Computed properties of HfRuSe4 (P4/mmm)

This crystal was modelled from HfTiO4 (P-4m2; itself made from HfO2 by substitution) by replacing Ti by Sn, then replacing O by Se, then replacing Sn by Ru.

The geometry is from PBEsol (GPAW, 550 eV cutoff) under symmetry constraints. Values from the machine-learned potential SevenNet-0 and PW91 (VASP) follow a separate relaxation.

Computing times, on virtual CPUs of a shared server
Method | k-points | One run
PBEsol (GPAW) | 8×8×5 | 1.8 min on 2 CPUs
PW91 (VASP) | 8×8×5 | not given
r2SCAN (VASP) | 8×8×5 | not given
HSEsol (VASP) | 5×5×3 | not given
SevenNet-0 | n/a | under 1 s on 1 CPU
One run is the wall time to compute the 6-atom cell from scratch, at fixed geometry with those k-points, plus any analysis of its bands, orbitals and charges, which differs between methods.

The density of states is a broadened average over interpolated bands, and can be 20% or more from the value at the Fermi level itself.

data_HfRuSe4
_symmetry_space_group_name_H-M 'P4/mmm'
_symmetry_Int_Tables_number 123
_cell_length_a 4.382
_cell_length_b 4.382
_cell_length_c 6.283
_cell_angle_alpha 90
_cell_angle_beta 90
_cell_angle_gamma 90
loop_
_atom_site_label
_atom_site_fract_x
_atom_site_fract_y
_atom_site_fract_z
Se1 0 0.5 0.2652
Ru1 0.5 0.5 0.5
Hf1 0 0 0

Method | Formation energy (eV/atom) | Volume per atom (Å³) | Density of states at E_F (states/eV per atom) | Highest phonon at Γ (cm⁻¹)
PBEsol | −0.497 | 20.11 | 0.36 | n/a
SevenNet-0 | −0.540 | 20.78 | n/a | 204
PW91 | −0.479 | 21.03 | 0.36 | n/a

It has no band gap in PBEsol, and the states at the Fermi level are mainly Ru d, Hf d and Se p.

At 0 K, local-orbital PBE in the program CP2K finds no imaginary vibration at the zone centre, though SevenNet-0 finds it unstable against strain.